Relaxed structures: CaCu5

In CaCu5, every Ca atom was replaced by Sr, Y or La. Each began in the structure of CaCu5, and the atoms and the lattice relaxed within its symmetry.

YCu5 (P6/mmm), held on the lattice of CaCu5, relaxed in PBEsol (VASP):
{"group": "P6/mmm", "cell": {"a": 5.031, "c": 3.983}, "sites": [["Cu", "2c", "1/3", "2/3", 0], ["Cu", "3g", 0, 0.5, 0.5], ["Y", "1a", 0, 0, 0]]}
